Relaxed structures: In2GaAlSb4

In In2GaAlSb4, one Ga atom in 4 was replaced by Zn, Ge or Hg. All runs used one cell of 32 atoms, in which the atoms and the lattice relaxed.

Hg substituting for Ga in In2GaAlSb4 (Pmm2), 1 in 4, relaxed in PBEsol (VASP):
{"group": "Fmm2", "cell": {"a": 17.863, "b": 17.926, "c": 12.736}, "sites": [["Al", "8b", 0.25, 0.25, 0.4996], ["Al", "8c", 0, 0.2478, 0.5016], ["Ga", "4a", 0, 0, 0.5013], ["Ga", "8d", 0.2481, 0, 0.4986], ["Hg", "4a", 0, 0, 0.0013], ["In", "16e", 0.1247, 0.1261, 0.2509], ["In", "16e", 0.1267, 0.1243, 0.7497], ["Sb", "8c", 0, 0.1229, 0.6183], ["Sb", "8c", 0, 0.1294, 0.1195], ["Sb", "8d", 0.1233, 0, 0.3821], ["Sb", "8d", 0.1295, 0, 0.8806], ["Sb", "16e", 0.1251, 0.2491, 0.8835], ["Sb", "16e", 0.249, 0.1244, 0.1152]]}
